Ir4Pd3Au3 (Pmmn)

This crystal was built from Ir2Pd3 (Immm; itself made from Pd by substitution) by making a 2 + 2 superlattice of Pd and Au (010) planes.

How was it computed?
We optimised the atoms and lattice with plane-wave PBEsol in VASP, keeping the symmetry. For comparison we relaxed it with the machine-learned potential MACE-MPA-0.

Computing times, on virtual CPUs of a shared server
Method | k-points | One run
PBEsol (VASP) | 12×4×2 | 3 min on 16 CPUs
MACE-MPA-0 | n/a | 1 s on 1 CPU
One run is the wall time to compute the 20-atom cell from scratch, at fixed geometry with those k-points, plus any analysis of its bands, orbitals and charges, which differs between methods.

The density of states is a broadened average over interpolated bands, and can be 20% or more from the value at the Fermi level itself.

Where are the atoms?
The crystal is orthorhombic (Pmmn). Its primitive cell in fractional coordinates:
a, b, c = 2.754, 7.919, 13.793 Å; α, β, γ = 90°, 90°, 90°
Au 0 0.9961 0.8002
Au 0.5 0.2539 0.3002
Au 0 0.9998 0
Au 0.5 0.2502 0.5
Au 0 0.9961 0.1998
Au 0.5 0.2539 0.6998
Pd 0 0.5035 0.8012
Pd 0.5 0.7465 0.3012
Pd 0 0.5011 0
Pd 0.5 0.7489 0.5
Pd 0 0.5035 0.1988
Pd 0.5 0.7465 0.6988
Ir 0 0.9888 0.4051
Ir 0 0.5105 0.4038
Ir 0.5 0.2612 0.9051
Ir 0.5 0.7395 0.9038
Ir 0 0.9888 0.5949
Ir 0 0.5105 0.5962
Ir 0.5 0.2612 0.0949
Ir 0.5 0.7395 0.0962

What does the calculation predict?
Property | Method and value
Formation energy (eV/atom) | PBEsol gives 0.285, MACE-MPA-0 gives 0.293
Volume per atom (Å³) | PBEsol gives 15.04, MACE-MPA-0 gives 15.61
Bulk modulus (GPa) | MACE-MPA-0 gives 197
Density of states within 0.4 eV of E_F (states/eV per atom) | PBEsol gives 1.26

It has no band gap in PBEsol, and the states at the Fermi level are mainly Ir d and Pd d.

What is known of its stability?
At 0 K, MACE-MPA-0 finds no imaginary vibration in a supercell of 80 atoms. In PBEsol it is unstable against its elements.